Relaxed structures: SnGeO4

One point defect at a time was put into SnGeO4: Ge vacancy; Sn vacancy; H interstitial. The perfect cell has 24 atoms. Its lattice was held, and the atoms relaxed.

A neutral Ge vacancy in SnGeO4 (P-3m1), 24-atom cell, spin-polarized, relaxed in rVV10:
{"group": "P-3m1", "cell": {"a": 6.21, "c": 9.053}, "sites": [["Ge", "3e", 0, 0.5, 0], ["O", "2d", "1/3", "2/3", 0.1189], ["O", "2d", "1/3", "2/3", 0.6188], ["O", "6i", 0.1667, 0.3335, 0.3806], ["O", "6i", 0.1867, 0.3733, 0.8996], ["Sn", "1b", 0, 0, 0.5], ["Sn", "3f", 0, 0.5, 0.5]]}

A neutral Sn vacancy in SnGeO4 (P-3m1), 24-atom cell, spin-polarized, relaxed in rVV10:
23
Lattice="-3.105 5.378 0 -3.105 -5.378 0 0 0 9.0527" pbc="T T T"
Ge -1.579 -2.677 0.013
Ge -3.126 0.015 0.015
Ge -0.025 0.014 0.014
Ge -1.579 2.706 0.014
O -4.675 0.91 0.93
O -1.579 0.918 0.931
O -3.134 3.594 0.93
O -3.129 -1.778 0.951
O -2.737 -3.577 3.51
O -4.831 -1.239 3.508
O -1.76 -0.594 3.507
O -3.11 1.783 3.497
Sn -1.332 -2.306 4.545
Sn -3.563 -0.012 4.545
Sn -1.329 2.288 4.545
O -3.11 -1.804 5.596
O -1.757 0.571 5.574
O -4.834 1.217 5.577
O -2.738 3.555 5.579
O -3.129 1.807 8.129
O -3.134 -3.566 8.15
O -4.675 -0.88 8.151
O -1.579 -0.888 8.151

A neutral H interstitial in SnGeO4 (P-3m1), 24-atom cell, relaxed in rVV10:
25
Lattice="-3.105 5.378 0 -3.105 -5.378 0 0 0 9.0527" pbc="T T T"
Ge -1.697 -2.712 0.142
Ge -3.26 -0.006 0.142
Ge -1.694 2.679 0.076
Ge -3.128 -5.32 0.219
O -3.196 -1.774 1.038
O -1.668 0.784 0.964
O -3.322 3.649 0.964
O -4.765 0.906 1.143
O -3.094 -3.481 3.532
O -4.624 -0.832 3.532
O -1.461 -0.772 3.47
O -2.993 1.929 3.462
Sn -3.043 0.118 4.475
Sn -4.587 2.791 4.475
Sn -3.043 -5.271 4.64
Sn -4.598 -2.583 4.689
O -4.562 1.023 5.618
O -2.98 -1.649 5.666
O -1.528 0.97 5.692
O -3.091 3.677 5.692
H -2.186 -1.19 7.114
O -1.86 -1.002 8.045
O -3.183 -3.62 8.259
O -4.788 -0.839 8.259
O -3.275 1.766 8.271
